Relaxed structures: InBi

Hydrostatic pressure was applied to InBi. The atoms and the lattice relaxed at each pressure.

InBi (P4/mmm), unstable to distortion according to a learned potential, relaxed in r2SCAN (VASP):
{"group": "P4/mmm", "cell": {"a": 3.408, "c": 5.142}, "sites": [["Bi", "1d", 0.5, 0.5, 0.5], ["In", "1a", 0, 0, 0]]}

InBi (P4/mmm), unstable to distortion according to a learned potential, relaxed in PBEsol (VASP):
{"group": "P4/mmm", "cell": {"a": 3.372, "c": 5.036}, "sites": [["Bi", "1d", 0.5, 0.5, 0.5], ["In", "1a", 0, 0, 0]]}

InBi (P4/mmm), at 1 GPa, relaxed in r2SCAN (VASP):
{"group": "P4/mmm", "cell": {"a": 3.387, "c": 5.092}, "sites": [["Bi", "1d", 0.5, 0.5, 0.5], ["In", "1a", 0, 0, 0]]}

InBi (P4/mmm), at 1 GPa, relaxed in PBEsol (VASP):
{"group": "P4/mmm", "cell": {"a": 3.352, "c": 4.996}, "sites": [["Bi", "1d", 0.5, 0.5, 0.5], ["In", "1a", 0, 0, 0]]}

InBi (P4/mmm), at 2 GPa, relaxed in r2SCAN (VASP):
{"group": "P4/mmm", "cell": {"a": 3.367, "c": 5.05}, "sites": [["Bi", "1d", 0.5, 0.5, 0.5], ["In", "1a", 0, 0, 0]]}

InBi (P4/mmm), at 2 GPa, relaxed in PBEsol (VASP):
{"group": "P4/mmm", "cell": {"a": 3.334, "c": 4.96}, "sites": [["Bi", "1d", 0.5, 0.5, 0.5], ["In", "1a", 0, 0, 0]]}

InBi (P4/mmm), at 4 GPa, relaxed in r2SCAN (VASP):
{"group": "P4/mmm", "cell": {"a": 3.332, "c": 4.977}, "sites": [["Bi", "1d", 0.5, 0.5, 0.5], ["In", "1a", 0, 0, 0]]}

InBi (P4/mmm), at 4 GPa, relaxed in PBEsol (VASP):
{"group": "P4/mmm", "cell": {"a": 3.3, "c": 4.898}, "sites": [["Bi", "1d", 0.5, 0.5, 0.5], ["In", "1a", 0, 0, 0]]}
